Relaxed structures: NbS

In NbS, every Nb atom was replaced by Cr, Sb or Ta. Each began in the structure of NbS, and the atoms and the lattice relaxed within its symmetry.

NbS (P63/mmc), relaxed in vdW-DF2 (VASP):
{"group": "P6_3/mmc", "cell": {"a": 3.4, "c": 6.821}, "sites": [["Nb", "2a", 0, 0, 0], ["S", "2c", "1/3", "2/3", 0.25]]}

NbS (P63/mmc), relaxed in r2SCAN+rVV10 (VASP):
{"group": "P6_3/mmc", "cell": {"a": 3.286, "c": 6.621}, "sites": [["Nb", "2a", 0, 0, 0], ["S", "2c", "1/3", "2/3", 0.25]]}

NbS (P63/mmc), relaxed in HSEsol (VASP):
{"group": "P6_3/mmc", "cell": {"a": 3.239, "c": 6.555}, "sites": [["Nb", "2a", 0, 0, 0], ["S", "2c", "1/3", "2/3", 0.25]]}

SbS (P63/mmc), unstable to distortion according to a learned potential, relaxed in r2SCAN (VASP):
{"group": "P6_3/mmc", "cell": {"a": 3.613, "c": 7.987}, "sites": [["S", "2c", "1/3", "2/3", 0.25], ["Sb", "2a", 0, 0, 0]]}

SbS (P63/mmc), unstable to distortion according to a learned potential, relaxed in PBEsol (VASP):
{"group": "P6_3/mmc", "cell": {"a": 3.544, "c": 7.967}, "sites": [["S", "2c", "1/3", "2/3", 0.25], ["Sb", "2a", 0, 0, 0]]}

SbS (P63/mmc), unstable to distortion according to a learned potential, relaxed in LDA (GPAW):
{"group": "P6_3/mmc", "cell": {"a": 3.519, "c": 7.906}, "sites": [["S", "2c", "1/3", "2/3", 0.25], ["Sb", "2a", 0, 0, 0]]}

SbS (P63/mmc), unstable to distortion according to a learned potential, relaxed in r2SCAN+rVV10 (VASP):
{"group": "P6_3/mmc", "cell": {"a": 3.588, "c": 7.989}, "sites": [["S", "2c", "1/3", "2/3", 0.25], ["Sb", "2a", 0, 0, 0]]}

TaS (P63/mmc), relaxed in r2SCAN (VASP):
{"group": "P6_3/mmc", "cell": {"a": 3.251, "c": 6.699}, "sites": [["S", "2c", "1/3", "2/3", 0.25], ["Ta", "2a", 0, 0, 0]]}

TaS (P63/mmc), relaxed in vdW-DF2 (VASP):
{"group": "P6_3/mmc", "cell": {"a": 3.334, "c": 6.977}, "sites": [["S", "2c", "1/3", "2/3", 0.25], ["Ta", "2a", 0, 0, 0]]}

TaS (P63/mmc), relaxed in LDA (GPAW):
{"group": "P6_3/mmc", "cell": {"a": 3.206, "c": 6.595}, "sites": [["S", "2c", "1/3", "2/3", 0.25], ["Ta", "2a", 0, 0, 0]]}

TaS (P63/mmc), relaxed in r2SCAN+rVV10 (VASP):
{"group": "P6_3/mmc", "cell": {"a": 3.244, "c": 6.694}, "sites": [["S", "2c", "1/3", "2/3", 0.25], ["Ta", "2a", 0, 0, 0]]}

TaS (P63/mmc), relaxed in HSEsol (VASP):
{"group": "P6_3/mmc", "cell": {"a": 3.211, "c": 6.614}, "sites": [["S", "2c", "1/3", "2/3", 0.25], ["Ta", "2a", 0, 0, 0]]}

CrS (P63/mmc), held on the lattice of NbS, spin-polarized, relaxed in r2SCAN (VASP):
{"group": "P6_3/mmc", "cell": {"a": 3.295, "c": 6.625}, "sites": [["Cr", "2a", 0, 0, 0], ["S", "2c", "1/3", "2/3", 0.25]]}

CrS (P63/mmc), held on the lattice of NbS, spin-polarized, relaxed in LDA (GPAW):
{"group": "P6_3/mmc", "cell": {"a": 3.233, "c": 6.54}, "sites": [["Cr", "2a", 0, 0, 0], ["S", "2c", "1/3", "2/3", 0.25]]}

CrS (P63/mmc), held on the lattice of NbS, spin-polarized, relaxed in r2SCAN+rVV10 (VASP):
{"group": "P6_3/mmc", "cell": {"a": 3.287, "c": 6.621}, "sites": [["Cr", "2a", 0, 0, 0], ["S", "2c", "1/3", "2/3", 0.25]]}
